Relaxed structures: YSc4N5

One point defect at a time was put into YSc4N5: N vacancy (next to 4 Sc and 2 Y); Sc vacancy (site 2 of 2). The perfect cell has 30 atoms. Its lattice was held, and the atoms relaxed.

A neutral N vacancy (next to 4 Sc and 2 Y) in YSc4N5 (C2/m), 30-atom cell, relaxed in PBE (VASP):
29
Lattice="-5.3961 -4.8801 0.0013 -5.3961 4.8801 0.0013 3.9261 0 -6.9495" pbc="T T T"
Y -1.45 3.253 -6.932
N 2.382 0.015 -6.205
N -3.014 1.612 -6.204
Sc 0.992 -1.627 -5.542
Sc -4.45 0.069 -5.479
Sc 0.946 1.558 -5.48
N -5.844 -1.627 -4.816
N -0.467 0.007 -4.81
N -5.864 1.62 -4.809
Sc -7.37 0.017 -4.148
Sc -1.974 1.61 -4.15
Sc -1.926 -1.627 -4.038
N -3.427 -3.245 -3.496
N -3.427 -0.009 -3.496
N -3.433 3.253 -3.468
Sc -4.898 -1.627 -2.826
Sc 0.492 0.004 -2.807
Sc -4.904 1.623 -2.806
N -0.991 -1.627 -2.147
N -6.401 -0.009 -2.134
N -1.005 1.635 -2.135
Sc -7.892 -1.627 -1.54
Sc -2.459 0.011 -1.402
Sc -7.855 1.616 -1.4
N -3.852 -1.627 -0.729
N -9.25 0.012 -0.733
N -3.854 1.614 -0.734
Y -5.373 -3.274 -0.031
Y -5.373 0.02 -0.031

A neutral Sc vacancy (site 2 of 2) in YSc4N5 (C2/m), 30-atom cell, spin-polarized, relaxed in PBE (VASP):
29
Lattice="-5.3961 -4.8801 0.0013 -5.3961 4.8801 0.0013 3.9261 0 -6.9495" pbc="T T T"
N -3.035 -1.621 -6.247
N 2.361 -0.005 -6.249
N -2.986 1.627 -5.973
Sc 0.986 1.627 -5.571
Sc 0.976 -1.613 -5.543
Sc -4.42 -0.014 -5.542
N -5.869 -1.629 -4.818
N -0.473 0.002 -4.819
N -5.871 1.627 -4.795
Sc -1.959 -1.652 -4.084
Sc -7.355 0.025 -4.083
Sc -1.958 1.627 -4.1
N -3.476 -3.253 -3.643
N -3.407 -0.028 -3.45
N -3.407 3.282 -3.45
Sc -4.848 -1.654 -2.808
Sc 0.548 0.028 -2.809
Sc -4.934 1.627 -2.799
N -0.881 -1.513 -2.22
N -6.277 -0.114 -2.218
N -0.955 1.627 -2.134
Sc -7.868 -1.59 -1.413
Sc -2.472 -0.037 -1.414
N -3.877 1.627 -0.772
N -3.93 -1.497 -0.666
N -9.327 -0.13 -0.665
Y -5.322 -3.253 -0.027
Y -5.488 0.041 -0.022
Y -5.488 3.212 -0.022
